Relaxed structures: HfTiBr5Cl3

Biaxial strain was applied to HfTiBr5Cl3 in the (001) plane. Positive strain is tensile. Indices refer to the conventional cell of the ordered crystal (P1). The atoms and the rest of the lattice relaxed, so that the only stress is the imposed one.

HfTiBr5Cl3 (P1), -3% biaxial strain in the (001) plane, relaxed in PBE+D3(BJ) (VASP):
10
Lattice="6.0152 -0.0037 0.0046 0.0578 0.0726 -7.8607 -1.6266 5.9505 0.0027" pbc="T T T"
Br 4.311 1.39 -6.784
Br 0.162 4.632 -6.793
Hf 5.234 3.017 -5.172
Cl 1.222 1.704 -4.669
Cl 3.234 4.334 -4.675
Br 4.195 1.521 -3.059
Br 0.252 4.508 -3.059
Ti 2.229 3.021 -2.663
Cl 3.172 4.404 -1.252
Br 1.228 1.563 -1.139

HfTiBr5Cl3 (P1), -1.5% biaxial strain in the (001) plane, relaxed in PBE+D3(BJ) (VASP):
10
Lattice="6.1082 -0.0037 0.0023 0.0617 0.0757 -7.7575 -1.6518 6.0425 0.0019" pbc="T T T"
Br 4.402 1.42 -6.706
Br 0.141 4.697 -6.714
Hf 5.317 3.065 -5.103
Cl 1.233 1.76 -4.623
Cl 3.296 4.375 -4.629
Br 4.252 1.57 -3.006
Br 0.27 4.558 -3.007
Ti 2.265 3.068 -2.633
Cl 3.198 4.462 -1.226
Br 1.271 1.595 -1.116

HfTiBr5Cl3 (P1), +1.5% biaxial strain in the (001) plane, relaxed in PBE+D3(BJ) (VASP):
10
Lattice="6.2943 -0.0038 -0.0022 0.0692 0.0836 -7.582 -1.7021 6.2265 -0.0012" pbc="T T T"
Br 4.597 1.481 -6.574
Br 0.086 4.825 -6.586
Hf 5.481 3.163 -4.986
Cl 3.42 4.452 -4.555
Cl 1.254 1.877 -4.549
Br 4.365 1.673 -2.916
Br 0.306 4.654 -2.921
Ti 2.336 3.163 -2.585
Cl 3.243 4.58 -1.182
Br 1.366 1.663 -1.076

HfTiBr5Cl3 (P1), +3% biaxial strain in the (001) plane, relaxed in PBE+D3(BJ) (VASP):
10
Lattice="6.3873 -0.0039 -0.0045 0.0729 0.0882 -7.5091 -1.7272 6.3185 -0.0034" pbc="T T T"
Br 4.702 1.512 -6.518
Br 0.05 4.888 -6.534
Hf 5.563 3.211 -4.937
Cl 1.265 1.938 -4.519
Cl 3.481 4.488 -4.527
Br 4.423 1.729 -2.877
Br 0.324 4.699 -2.885
Ti 2.372 3.211 -2.566
Cl 3.261 4.64 -1.164
Br 1.417 1.697 -1.06

HfTiBr5Cl3 (P1), +3% biaxial strain in the (001) plane, other dimensions held, relaxed in PBE+D3(BJ) (VASP):
10
Lattice="6.3873 -0.0039 0.0005 0.067 0.0819 -7.6647 -1.7272 6.3185 0.0003" pbc="T T T"
Br 4.698 1.519 -6.613
Br 0.051 4.876 -6.628
Hf 5.561 3.207 -5.018
Cl 1.258 1.933 -4.588
Cl 3.482 4.484 -4.595
Br 4.415 1.724 -2.951
Br 0.322 4.694 -2.959
Ti 2.368 3.208 -2.628
Cl 3.26 4.637 -1.227
Br 1.414 1.699 -1.114
